Relaxed structures: CuInHfSe4

One point defect at a time was put into CuInHfSe4: Se vacancy (next to 1 Cu, 1 Hf and 2 In); In vacancy. The perfect cell has 28 atoms. Its lattice was held, and the atoms relaxed.

CuInHfSe4 (Imma), relaxed in BEEF-vdW (VASP):
{"group": "Imma", "cell": {"a": 7.726, "b": 7.883, "c": 11.444}, "sites": [["Cu", "4e", 0, 0.25, 0.6193], ["Hf", "4c", 0.25, 0.25, 0.25], ["In", "4a", 0, 0, 0], ["Se", "8h", 0, 0.0111, 0.2545], ["Se", "8i", 0.2478, 0.25, 0.0121]]}

A neutral Se vacancy (next to 1 Cu, 1 Hf and 2 In) in CuInHfSe4 (Imma), 28-atom cell, relaxed in r2SCAN (VASP):
27
Lattice="-7.6425 0 0 0 -7.7589 0 0 0 11.2181" pbc="T T T"
Se -2.112 -1.94 0.163
Cu -3.733 -5.819 1.241
Se -3.977 -3.804 2.729
Hf -2.046 -1.94 2.727
Se -3.977 -0.075 2.729
Se -0.08 -3.77 2.859
Se -0.08 -0.109 2.859
Hf -5.864 -1.94 3.166
Cu -0.011 -5.819 4.24
In -3.802 -7.684 5.543
In -3.802 -3.955 5.543
Se -2.031 -1.94 5.47
Se -5.74 -5.819 5.724
Se -5.76 -1.94 5.674
Se -1.874 -5.819 5.763
Cu -0.167 -1.94 6.974
Se -7.635 -7.707 8.371
Se -3.817 -7.655 8.408
Se -3.817 -3.983 8.408
Se -7.635 -3.931 8.371
Hf -5.746 -5.819 8.461
Hf -1.871 -5.819 8.594
Cu -3.406 -1.94 9.469
Se -5.711 -5.819 11.099
Se -1.686 -5.819 11.181
In -7.438 -3.59 11.201
In -7.438 -0.29 11.201

A neutral Se vacancy (next to 1 Cu, 1 Hf and 2 In) in CuInHfSe4 (Imma), 28-atom cell, relaxed in PBEsol (GPAW):
27
Lattice="-7.5512 0 0 0 -7.7249 0 0 0 11.1526" pbc="T T T"
Se -2.074 -1.931 0.174
Cu -3.698 -5.794 1.262
Se -3.941 -3.8 2.684
Hf -2.014 -1.931 2.747
Se -3.941 -0.062 2.684
Se -0.097 -3.767 2.861
Se -0.097 -0.096 2.861
Hf -5.787 -1.931 3.13
Cu -0.012 -5.794 4.199
In -3.768 -7.646 5.485
In -3.768 -3.942 5.485
Se -2.001 -1.931 5.451
Se -5.694 -1.931 5.644
Se -5.696 -5.794 5.689
Se -1.839 -5.794 5.731
Cu -0.161 -1.931 6.949
Se -7.541 -7.686 8.321
Se -3.766 -7.632 8.35
Se -3.766 -3.955 8.35
Se -7.541 -3.902 8.321
Hf -5.655 -5.794 8.406
Hf -1.829 -5.794 8.54
Cu -3.309 -1.931 9.393
Se -5.636 -5.794 11.038
Se -1.672 -5.794 11.134
In -7.372 -3.609 11.151
In -7.372 -0.254 11.151

A neutral Se vacancy (next to 1 Cu, 1 Hf and 2 In) in CuInHfSe4 (Imma), 28-atom cell, relaxed in BEEF-vdW (VASP):
27
Lattice="-7.7256 0 0 0 -7.8827 0 0 0 11.4444" pbc="T T T"
Se -2.174 -1.971 0.202
Cu -3.784 -5.912 1.257
Se -4.017 -3.845 2.801
Hf -2.056 -1.971 2.779
Se -4.017 -0.096 2.801
Se -0.063 -3.806 2.913
Se -0.063 -0.136 2.913
Hf -5.912 -1.971 3.302
Cu -7.722 -5.912 4.33
In -3.826 -7.793 5.646
In -3.826 -4.031 5.646
Se -2.056 -1.971 5.551
Se -5.818 -1.971 5.813
Se -5.791 -5.912 5.864
Se -1.875 -5.912 5.904
Cu -0.198 -1.971 7.112
Se -7.717 -7.803 8.517
Se -7.717 -4.021 8.517
Se -3.851 -7.763 8.574
Hf -5.801 -5.912 8.628
Se -3.851 -4.061 8.574
Hf -1.886 -5.912 8.766
Cu -3.484 -1.971 9.684
Se -5.763 -5.912 11.284
Se -1.718 -5.912 11.375
In -7.549 -3.674 11.405
In -7.549 -0.268 11.405

A neutral In vacancy in CuInHfSe4 (Imma), 28-atom cell, relaxed in r2SCAN (VASP):
{"group": "P2/m", "cell": {"a": 7.759, "b": 7.642, "c": 11.218, "beta": 90.0}, "sites": [["Cu", "2m", 0.253, 0, 0.6171], ["Cu", "2n", 0.2282, 0.5, 0.8889], ["Hf", "4o", 0.2608, 0.2455, 0.2406], ["In", "1a", 0, 0, 0], ["In", "1f", 0, 0.5, 0.5], ["In", "1h", 0.5, 0.5, 0.5], ["Se", "2m", 0.0132, 0, 0.2561], ["Se", "2m", 0.4967, 0, 0.2525], ["Se", "2n", 0.0154, 0.5, 0.2504], ["Se", "2n", 0.4986, 0.5, 0.2445], ["Se", "4o", 0.2509, 0.2512, 0.4867], ["Se", "4o", 0.2547, 0.2455, 0.008]]}

A neutral In vacancy in CuInHfSe4 (Imma), 28-atom cell, relaxed in PBEsol (GPAW):
{"group": "P2/m", "cell": {"a": 7.725, "b": 7.551, "c": 11.153, "beta": 90.0}, "sites": [["Cu", "2m", 0.2504, 0, 0.618], ["Cu", "2n", 0.2311, 0.5, 0.8867], ["Hf", "4o", 0.2607, 0.2457, 0.2394], ["In", "1a", 0, 0, 0], ["In", "1f", 0, 0.5, 0.5], ["In", "1h", 0.5, 0.5, 0.5], ["Se", "2m", 0.0123, 0, 0.2581], ["Se", "2m", 0.499, 0, 0.2538], ["Se", "2n", 0.0141, 0.5, 0.2487], ["Se", "2n", 0.4992, 0.5, 0.7568], ["Se", "4o", 0.2508, 0.2493, 0.4854], ["Se", "4o", 0.2594, 0.2427, 0.0057]]}

A neutral In vacancy in CuInHfSe4 (Imma), 28-atom cell, relaxed in BEEF-vdW (VASP):
{"group": "P2/m", "cell": {"a": 7.883, "b": 7.726, "c": 11.444, "beta": 90.0}, "sites": [["Cu", "2m", 0.2468, 0, 0.6182], ["Cu", "2n", 0.1655, 0.5, 0.9201], ["Hf", "4o", 0.2626, 0.2475, 0.2419], ["In", "1a", 0, 0, 0], ["In", "1f", 0, 0.5, 0.5], ["In", "1h", 0.5, 0.5, 0.5], ["Se", "2m", 0.0161, 0, 0.257], ["Se", "2m", 0.4937, 0, 0.2566], ["Se", "2n", 0.0173, 0.5, 0.2508], ["Se", "2n", 0.4922, 0.5, 0.2463], ["Se", "4o", 0.2498, 0.251, 0.4855], ["Se", "4o", 0.2597, 0.24, 0.0107]]}
